Relaxed structures: CSi7

Hydrostatic pressure was applied to CSi7. The atoms and the lattice relaxed at each pressure.

CSi7 (P3m1), at 1.5 GPa, relaxed in PBEsol (Quantum ESPRESSO):
{"group": "P3m1", "cell": {"a": 3.611, "c": 12.163}, "sites": [["C", "1a", 0, 0, 0.7162], ["Si", "1a", 0, 0, 0.0252], ["Si", "1a", 0, 0, 0.2168], ["Si", "1a", 0, 0, 0.5587], ["Si", "1c", "2/3", "1/3", 0.2909], ["Si", "1c", "2/3", "1/3", 0.4821], ["Si", "1c", "2/3", "1/3", 0.7587], ["Si", "1c", "2/3", "1/3", 0.9514]]}

CSi7 (P3m1), at 3 GPa, relaxed in PBEsol (Quantum ESPRESSO):
{"group": "P3m1", "cell": {"a": 3.592, "c": 12.124}, "sites": [["C", "1a", 0, 0, 0.7166], ["Si", "1a", 0, 0, 0.0253], ["Si", "1a", 0, 0, 0.2166], ["Si", "1a", 0, 0, 0.559], ["Si", "1c", "2/3", "1/3", 0.2912], ["Si", "1c", "2/3", "1/3", 0.482], ["Si", "1c", "2/3", "1/3", 0.7585], ["Si", "1c", "2/3", "1/3", 0.951]]}

CSi7 (P3m1), at 6 GPa, relaxed in PBEsol (Quantum ESPRESSO):
{"group": "P3m1", "cell": {"a": 3.556, "c": 12.056}, "sites": [["C", "1a", 0, 0, 0.7173], ["Si", "1a", 0, 0, 0.0254], ["Si", "1a", 0, 0, 0.2161], ["Si", "1a", 0, 0, 0.5597], ["Si", "1c", "2/3", "1/3", 0.2916], ["Si", "1c", "2/3", "1/3", 0.4818], ["Si", "1c", "2/3", "1/3", 0.758], ["Si", "1c", "2/3", "1/3", 0.9501]]}
